Crystal record: Sb2STe2 (R-3m)

The starting structure is a calculated one from the Alexandria database (agm002183423).

HSE06+D3: hybrid DFT (VASP), gave the structure
r2SCAN+D3(BJ): meta-GGA DFT (our DFT code), relaxed for itself
LDA (VWN)+SOC: all-electron DFT (FLEUR), at the HSE06+D3 geometry

Computing times, on virtual CPUs of a shared AMD EPYC server
Method | k-points | One run
HSE06+D3 (VASP) | 5×5×5 | not given
r2SCAN+D3(BJ) (our DFT code) | 7×7×7 | 44 s on 1 CPU
LDA (VWN)+SOC (FLEUR) | 7×7×7 | not given
r2SCAN+rVV10 (VASP) | 7×7×7 | not given
TM (VASP) | 7×7×7 | not given
HISS (our DFT code) | 4×4×4 | 61 s on 1 CPU
One run is the wall time to compute the 5-atom cell from scratch, at fixed geometry with those k-points, plus any analysis of its bands, orbitals and charges, which differs between methods. Semilocal runs correct the energies, forces and stresses of HSE06+D3 (VASP) and HISS (our DFT code) for a coarse k-mesh, and a single run's time leaves them out.

The formation energy's elemental references include the S8 molecule. HSE06+D3 (VASP): In tests on layered crystals, this functional mostly had a layer's own lattice within 1%, but put the layers 2 to 3% too far apart.

The crystal is trigonal (R-3m). Its primitive cell in extended XYZ format, in Å:
5
Lattice="-2.0646 3.576 0 2.0646 3.576 0 -2.0646 -1.192 -9.9201" pbc="T T T"
S 0 0 0
Sb -2.065 1.192 -8.268
Sb 0 4.768 -1.652
Te 0 2.384 -3.386
Te -2.065 3.576 -6.534

At 0 K, rVV10 in our DFT code finds no imaginary vibration at the zone centre.

Property | Method and value
Band gap (eV) | HSE06+D3 gives 0.39, r2SCAN+D3(BJ) gives 0.28, LDA (VWN)+SOC gives 0.19
Formation energy (eV/atom) | r2SCAN+D3(BJ) gives −0.213
Volume per atom (Å³) | HSE06+D3 gives 29.30, r2SCAN+D3(BJ) gives 29.77
Harmonic-mean electron mass (m_e) | HSE06+D3 gives 0.090
Harmonic-mean hole mass (m_e) | HSE06+D3 gives 0.12

In HSE06+D3 the valence edge is mainly Te p and Sb s; the conduction edge is mainly Sb p and Te s.

The measured lattice constant a is 4.1675 Å (quoted by Aliyev et al., 2024), while HSE06+D3 gives 4.129 Å. The measured lattice constant c is 29.483 Å (quoted by Aliyev et al., 2024), while HSE06+D3 gives 29.760 Å. The measured volume per atom is 29.56 Å³ (quoted by Aliyev et al., 2024), while HSE06+D3 gives 29.30 Å³.